Relaxed structures: AgSbSe3

In AgSbSe3, a fraction x of the Se atoms was replaced by S. Every composition used one cell of 10 atoms with 6 of these sites, and the atoms and the lattice relaxed.

AgSbSe3 (Cmcm), relaxed in mBEEF (VASP):
{"group": "Cmcm", "cell": {"a": 4.042, "b": 14.268, "c": 8.864}, "sites": [["Ag", "4a", 0, 0, 0], ["Sb", "4c", 0, 0.2591, 0.75], ["Se", "4c", 0, 0.1074, 0.25], ["Se", "8f", 0, 0.3717, 0.1165]]}

AgSbSe2S (Cmc21), unstable to distortion according to a learned potential, relaxed in PBEsol (our DFT code):
{"group": "Cmc2_1", "cell": {"a": 3.962, "b": 13.94, "c": 8.363}, "sites": [["Ag", "4a", 0, 0.0068, 0.9924], ["S", "4a", 0, 0.3804, 0.3807], ["Sb", "4a", 0, 0.2541, 0.7676], ["Se", "4a", 0, 0.1102, 0.2503], ["Se", "4a", 0, 0.3804, 0.109]]}

AgSbSe2S (Cmc21), unstable to distortion according to a learned potential, relaxed in mBEEF (VASP):
{"group": "Cmc2_1", "cell": {"a": 4.002, "b": 14.122, "c": 8.826}, "sites": [["Ag", "4a", 0, 0.0078, 0.9934], ["S", "4a", 0, 0.3709, 0.3729], ["Sb", "4a", 0, 0.2569, 0.76], ["Se", "4a", 0, 0.1078, 0.2521], ["Se", "4a", 0, 0.3726, 0.1217]]}

Ag2Sb2Se3S3 (Cm), unstable to distortion according to a learned potential, relaxed in PBEsol (our DFT code):
{"group": "Cm", "cell": {"a": 13.775, "b": 3.93, "c": 8.287, "beta": 90.01}, "sites": [["Ag", "2a", 0.0097, 0, 0.497], ["Ag", "2a", 0.4944, 0.5, 0.0173], ["S", "2a", 0.1091, 0, 0.2484], ["S", "2a", 0.1224, 0.5, 0.6172], ["S", "2a", 0.3751, 0, 0.1186], ["Sb", "2a", 0.2364, 0.5, 0.233], ["Sb", "2a", 0.2583, 0, 0.7339], ["Se", "2a", 0.1207, 0.5, 0.8922], ["Se", "2a", 0.3777, 0, 0.393], ["Se", "2a", 0.3963, 0.5, 0.7496]]}

Ag2Sb2Se3S3 (Cm), unstable to distortion according to a learned potential, relaxed in mBEEF (VASP):
{"group": "Cm", "cell": {"a": 13.988, "b": 3.967, "c": 8.716, "beta": 90.02}, "sites": [["Ag", "2a", 0.0088, 0, 0.4971], ["Ag", "2a", 0.4968, 0.5, 0.0114], ["S", "2a", 0.1087, 0, 0.248], ["S", "2a", 0.1298, 0.5, 0.6268], ["S", "2a", 0.3669, 0, 0.1269], ["Sb", "2a", 0.2361, 0.5, 0.2393], ["Sb", "2a", 0.2597, 0, 0.7396], ["Se", "2a", 0.1274, 0.5, 0.8813], ["Se", "2a", 0.3699, 0, 0.3815], ["Se", "2a", 0.3961, 0.5, 0.7481]]}

Ag2Sb2SeS5 (Cm), unstable to distortion according to a learned potential, relaxed in PBEsol (our DFT code):
{"group": "Cm", "cell": {"a": 13.544, "b": 3.882, "c": 8.146, "beta": 90.46}, "sites": [["Ag", "2a", 0.0074, 0, 0.9923], ["Ag", "2a", 0.4993, 0.5, 0.5011], ["S", "2a", 0.104, 0, 0.2518], ["S", "2a", 0.121, 0.5, 0.6162], ["S", "2a", 0.1253, 0.5, 0.8743], ["S", "2a", 0.3745, 0, 0.3891], ["S", "2a", 0.3949, 0.5, 0.7499], ["Sb", "2a", 0.235, 0.5, 0.266], ["Sb", "2a", 0.265, 0, 0.7506], ["Se", "2a", 0.3737, 0, 0.1087]]}

Ag2Sb2SeS5 (Cm), unstable to distortion according to a learned potential, relaxed in mBEEF (VASP):
{"group": "Cm", "cell": {"a": 13.772, "b": 3.907, "c": 8.637, "beta": 90.4}, "sites": [["Ag", "2a", 0.0045, 0, 0.9971], ["Ag", "2a", 0.4983, 0.5, 0.5004], ["S", "2a", 0.1041, 0, 0.2516], ["S", "2a", 0.1305, 0.5, 0.6274], ["S", "2a", 0.1338, 0.5, 0.8647], ["S", "2a", 0.3679, 0, 0.3776], ["S", "2a", 0.3947, 0.5, 0.7511], ["Sb", "2a", 0.2335, 0.5, 0.2611], ["Sb", "2a", 0.265, 0, 0.748], ["Se", "2a", 0.3677, 0, 0.1211]]}

AgSbS3 (Cmcm), unstable to distortion according to a learned potential, relaxed in PBEsol (our DFT code):
{"group": "Cmcm", "cell": {"a": 3.863, "b": 13.493, "c": 8.089}, "sites": [["Ag", "4a", 0, 0, 0], ["S", "4c", 0, 0.1074, 0.25], ["S", "8f", 0, 0.3774, 0.1201], ["Sb", "4c", 0, 0.2615, 0.75]]}

AgSbS3 (Cmcm), unstable to distortion according to a learned potential, relaxed in mBEEF (VASP):
{"group": "Cmcm", "cell": {"a": 3.89, "b": 13.691, "c": 8.624}, "sites": [["Ag", "4a", 0, 0, 0], ["S", "4c", 0, 0.1034, 0.25], ["S", "8f", 0, 0.3663, 0.1313], ["Sb", "4c", 0, 0.2656, 0.75]]}
